Relaxed structures: ZnC4H4O4

One point defect at a time was put into ZnC4H4O4: Zn-on-C antisite (4-fold site); O vacancy (site 2 of 2); Zn vacancy. The perfect cell has 52 atoms. Its lattice was held, and the atoms relaxed.

ZnC4H4O4 (C2), relaxed in HSE06:
{"group": "C2", "cell": {"a": 7.603, "b": 6.267, "c": 6.429, "beta": 109.78}, "sites": [["C", "4c", 0.0958, 0.5064, 0.5876], ["C", "4c", 0.1306, 0.6757, 0.7631], ["H", "4c", 0.1203, 0.3543, 0.6759], ["H", "4c", 0.2054, 0.519, 0.5141], ["O", "4c", 0.0005, 0.8012, 0.2452], ["O", "4c", 0.2123, 0.1853, 0.0861], ["Zn", "2a", 0, 0.9871, 0]]}

ZnC4H4O4 (C2), relaxed in PBEsol:
{"group": "C2", "cell": {"a": 7.546, "b": 6.206, "c": 6.338, "beta": 110.0}, "sites": [["C", "4c", 0.0963, 0.5033, 0.5902], ["C", "4c", 0.1293, 0.6775, 0.7644], ["H", "4c", 0.121, 0.3498, 0.6843], ["H", "4c", 0.2093, 0.5129, 0.5173], ["O", "4c", 0.0061, 0.8038, 0.2487], ["O", "4c", 0.2119, 0.1923, 0.0792], ["Zn", "2a", 0, 0.9917, 0]]}

ZnC4H4O4 (C2), relaxed in r2SCAN:
{"group": "C2", "cell": {"a": 7.55, "b": 6.094, "c": 6.258, "beta": 108.63}, "sites": [["C", "4c", 0.0963, 0.4981, 0.5873], ["C", "4c", 0.1302, 0.6799, 0.7589], ["H", "4c", 0.1202, 0.3448, 0.6831], ["H", "4c", 0.2057, 0.5056, 0.5083], ["O", "4c", 0.0041, 0.807, 0.2504], ["O", "4c", 0.2115, 0.2005, 0.0917], ["Zn", "2a", 0, 0.999, 0]]}
